Relaxed structures: CaIrO3

Superlattices of CaIrO3 and SrIrO3 were built with (001) interfaces. Each has n planes of Ca and then n of Sr, and n was varied. Each stands free: its atoms and lattice relaxed, so the two kinds of layer share one in-plane lattice. The two pure crystals are given unstrained, in the same structure.

CaIrO3 (Cmcm), spin-polarized, relaxed in r2SCAN:
{"group": "Cmcm", "cell": {"a": 3.172, "b": 9.771, "c": 7.3}, "sites": [["Ca", "4c", 0, 0.2484, 0.75], ["Ir", "4a", 0, 0, 0], ["O", "4c", 0, 0.0797, 0.25], ["O", "8f", 0, 0.3751, 0.0512]]}

CaIrO3 (Cmcm), spin-polarized, relaxed in HSE06:
{"group": "Cmcm", "cell": {"a": 3.155, "b": 9.843, "c": 7.253}, "sites": [["Ca", "4c", 0, 0.2486, 0.75], ["Ir", "4a", 0, 0, 0], ["O", "4c", 0, 0.0787, 0.25], ["O", "8f", 0, 0.3762, 0.0503]]}

CaIrO3 (Cmcm), spin-polarized, relaxed in HSEsol:
{"group": "Cmcm", "cell": {"a": 3.133, "b": 9.724, "c": 7.199}, "sites": [["Ca", "4c", 0, 0.2478, 0.75], ["Ir", "4a", 0, 0, 0], ["O", "4c", 0, 0.0789, 0.25], ["O", "8f", 0, 0.3756, 0.0505]]}

SrCaIr2O6 (Amm2), 1 + 1 superlattice, relaxed in r2SCAN:
{"group": "Amm2", "cell": {"a": 7.361, "b": 3.204, "c": 9.962}, "sites": [["Ca", "2a", 0, 0, 0.2508], ["Ir", "4c", 0.2462, 0, 0.0016], ["O", "2a", 0, 0, 0.9266], ["O", "2b", 0.5, 0, 0.0634], ["O", "4c", 0.1957, 0, 0.6245], ["O", "4c", 0.2881, 0, 0.3768], ["Sr", "2b", 0.5, 0, 0.7533]]}

SrCaIr2O6 (Amm2), 1 + 1 superlattice, relaxed in PBEsol:
{"group": "Amm2", "cell": {"a": 7.333, "b": 3.201, "c": 9.866}, "sites": [["Ca", "2a", 0, 0, 0.2505], ["Ir", "4c", 0.2463, 0, 0.0017], ["O", "2a", 0, 0, 0.9253], ["O", "2b", 0.5, 0, 0.0648], ["O", "4c", 0.1958, 0, 0.6242], ["O", "4c", 0.2882, 0, 0.3769], ["Sr", "2b", 0.5, 0, 0.7537]]}

SrCaIr2O6 (Amm2), 1 + 1 superlattice, relaxed in HSE06:
{"group": "Amm2", "cell": {"a": 7.299, "b": 3.193, "c": 10.022}, "sites": [["Ca", "2a", 0, 0, 0.2502], ["Ir", "4c", 0.247, 0, 0.0005], ["O", "2a", 0, 0, 0.9283], ["O", "2b", 0.5, 0, 0.0655], ["O", "4c", 0.1977, 0, 0.6225], ["O", "4c", 0.2891, 0, 0.3783], ["Sr", "2b", 0.5, 0, 0.7534]]}

SrCaIr2O6 (Amm2), 1 + 1 superlattice, relaxed in HSEsol:
{"group": "Amm2", "cell": {"a": 7.245, "b": 3.171, "c": 9.903}, "sites": [["Ca", "2a", 0, 0, 0.2494], ["Ir", "4c", 0.247, 0, 0.0006], ["O", "2a", 0, 0, 0.9277], ["O", "2b", 0.5, 0, 0.0659], ["O", "4c", 0.1972, 0, 0.6231], ["O", "4c", 0.2891, 0, 0.3779], ["Sr", "2b", 0.5, 0, 0.7539]]}

SrCaIr2O6 (C2/m), 2 + 2 superlattice, spin-polarized, relaxed in PBEsol (doubtful):
{"group": "C2/m", "cell": {"a": 9.87, "b": 3.203, "c": 14.667, "beta": 90.16}, "sites": [["Ca", "4i", 0.247, 0, 0.6219], ["Ir", "2a", 0, 0, 0], ["Ir", "2c", 0, 0, 0.5], ["Ir", "4i", 0.0032, 0, 0.2546], ["O", "4i", 0.0611, 0, 0.873], ["O", "4i", 0.0796, 0, 0.3776], ["O", "4i", 0.1191, 0.5, 0.7207], ["O", "4i", 0.123, 0.5, 0.0225], ["O", "4i", 0.124, 0.5, 0.5243], ["O", "4i", 0.1272, 0.5, 0.2334], ["Sr", "4i", 0.2494, 0, 0.1279]]}

SrCaIr2O6 (C2/m), 2 + 2 superlattice, spin-polarized, relaxed in HSE06:
{"group": "C2/m", "cell": {"a": 10.029, "b": 3.185, "c": 14.698, "beta": 90.22}, "sites": [["Ca", "4i", 0.248, 0, 0.6209], ["Ir", "2a", 0, 0, 0], ["Ir", "2c", 0, 0, 0.5], ["Ir", "4i", 0.0036, 0, 0.255], ["O", "4i", 0.0638, 0, 0.8727], ["O", "4i", 0.081, 0, 0.3778], ["O", "4i", 0.1165, 0.5, 0.7205], ["O", "4i", 0.1203, 0.5, 0.0228], ["O", "4i", 0.1225, 0.5, 0.5247], ["O", "4i", 0.1248, 0.5, 0.2326], ["Sr", "4i", 0.2498, 0, 0.1279]]}

SrCaIr2O6 (C2/m), 2 + 2 superlattice, spin-polarized, relaxed in HSEsol:
{"group": "C2/m", "cell": {"a": 9.91, "b": 3.163, "c": 14.588, "beta": 90.25}, "sites": [["Ca", "4i", 0.2471, 0, 0.6206], ["Ir", "2a", 0, 0, 0], ["Ir", "2c", 0, 0, 0.5], ["Ir", "4i", 0.0034, 0, 0.255], ["O", "4i", 0.0635, 0, 0.8725], ["O", "4i", 0.0814, 0, 0.3778], ["O", "4i", 0.1169, 0.5, 0.7202], ["O", "4i", 0.1211, 0.5, 0.0229], ["O", "4i", 0.1232, 0.5, 0.5249], ["O", "4i", 0.1251, 0.5, 0.2326], ["Sr", "4i", 0.2492, 0, 0.1276]]}

SrIrO3 (Cmcm), spin-polarized, relaxed in r2SCAN:
{"group": "Cmcm", "cell": {"a": 3.233, "b": 10.159, "c": 7.489}, "sites": [["Ir", "4a", 0, 0, 0], ["O", "4c", 0, 0.0666, 0.25], ["O", "8f", 0, 0.3808, 0.0457], ["Sr", "4c", 0, 0.2484, 0.75]]}

SrIrO3 (Cmcm), spin-polarized, relaxed in PBEsol (doubtful):
{"group": "Cmcm", "cell": {"a": 3.23, "b": 10.074, "c": 7.411}, "sites": [["Ir", "4a", 0, 0, 0], ["O", "4c", 0, 0.0649, 0.25], ["O", "8f", 0, 0.3797, 0.0443], ["Sr", "4c", 0, 0.2475, 0.75]]}

SrIrO3 (Cmcm), spin-polarized, relaxed in HSE06:
{"group": "Cmcm", "cell": {"a": 3.211, "b": 10.225, "c": 7.433}, "sites": [["Ir", "4a", 0, 0, 0], ["O", "4c", 0, 0.0669, 0.25], ["O", "8f", 0, 0.3819, 0.0454], ["Sr", "4c", 0, 0.2483, 0.75]]}

SrIrO3 (Cmcm), spin-polarized, relaxed in HSEsol:
{"group": "Cmcm", "cell": {"a": 3.189, "b": 10.098, "c": 7.38}, "sites": [["Ir", "4a", 0, 0, 0], ["O", "4c", 0, 0.0667, 0.25], ["O", "8f", 0, 0.3813, 0.0455], ["Sr", "4c", 0, 0.2477, 0.75]]}
